Monoclinic LiAgP2Te6 from first principles

The starting structure is that of AgPS3 (C2/m), with S replaced by Te and half of the Ag replaced by Li in one ordered arrangement.

Structure relaxed by PBEsol in the program GPAW.

Computing times, on virtual CPUs of a shared server
Method | k-points | One run
PBEsol (GPAW) | 4×4×5 | 3.1 min on 2 CPUs
SCAN (VASP) | 4×4×5 | not given
One run is the wall time to compute the 10-atom cell from scratch, at fixed geometry with those k-points, plus any analysis of its bands, orbitals and charges, which differs between methods.

A machine-learned potential finds that this structure, once disturbed, distorts and gains at least 13 meV per atom. The formation energy's elemental references include orthorhombic P.

Method | Formation energy (eV/atom) | Volume per atom (Å³)
PBEsol | −0.036 | 27.75

It has no band gap in PBEsol. The machine-learned potential SevenNet-0 has no result, as it relaxes the parent to another structure.

The crystal is monoclinic (C2). Its primitive cell in JSON:
{"lattice_angstrom": [[6.5846, -3.8047, 0.2911], [6.5846, 3.8047, 0.2911], [-4.7494, 0.0, 5.3284]], "species": ["Li", "P", "P", "Ag", "Te", "Te", "Te", "Te", "Te", "Te"], "fractional": [[0.2804, 0.7196, 0.0], [0.3433, 0.3336, 0.2637], [0.6664, 0.6567, 0.7363], [0.7072, 0.2928, 0.0], [0.7297, 0.7241, 0.1623], [0.2759, 0.2703, 0.8377], [0.7578, 0.2422, 0.5], [0.2549, 0.7451, 0.5], [0.8251, 0.8406, 0.6954], [0.1594, 0.1749, 0.3046]]}